Crystal record: Ga4Al4Sb3As5 (Pm)

Ga4Al4Sb3As5 was modelled from Ga4Al4P3As5 (Pm; itself made from GaAs by substitution) by replacing P by Sb.

Method
The geometry is from PBEsol (our DFT code, 420 eV cutoff) under symmetry constraints. Single-point runs followed with the hybrid HSEsol (VASP) and r2SCAN+D3(BJ) (our DFT code). Values from the machine-learned potential MACE-MPA-0 follow a separate relaxation.

Computing times, on virtual CPUs of a shared Intel Xeon (Granite Rapids) server
Method | k-points | One run
PBEsol (our DFT code) | 4×6×2 | 5.1 min on 1 CPU
r2SCAN+D3(BJ) (our DFT code) | 4×6×2 | 3.7 min on 8 CPUs
HSEsol (VASP) | 2×3×1 | not given
MACE-MPA-0 | n/a | under 1 s on 1 CPU
One run is the wall time to compute the 16-atom cell from scratch, at fixed geometry with those k-points, plus any analysis of its bands, orbitals and charges, which differs between methods.

Structure
The crystal is monoclinic (Pm). Its primitive cell in extended XYZ format, in Å:
16
Lattice="0 7.1327 0.0009 4.1245 0 0 0 -0.0026 -13.5486" pbc="T T T"
Al 0 1.192 -3.412
Al 2.062 2.274 -0.098
Al 0 1.268 -10.256
Al 2.062 4.615 -10.097
Sb 2.062 4.743 -5.843
Sb 0 5.965 -9.279
Sb 2.062 4.742 -12.737
Ga 2.062 2.296 -6.824
Ga 0 6.068 -6.676
Ga 2.062 4.739 -3.217
Ga 0 6.066 -0.052
As 2.062 2.324 -2.565
As 0 1.243 -5.908
As 2.062 2.298 -9.323
As 0 1.232 -12.746
As 0 5.977 -2.52

Stability
At 0 K, MACE-MPA-0 finds no imaginary vibration in a supercell of 32 atoms.

Properties
Property | Method and value
Band gap (eV) | PBEsol gives 0.13, HSEsol gives 0.89, r2SCAN+D3(BJ) gives 0.54
Formation energy (eV/atom) | PBEsol gives −0.246, MACE-MPA-0 gives −0.302
Volume per atom (Å³) | PBEsol gives 24.91, MACE-MPA-0 gives 25.74
Bulk modulus (GPa) | MACE-MPA-0 gives 60

The PBEsol gap is so narrow that the bands may be crossed or inverted.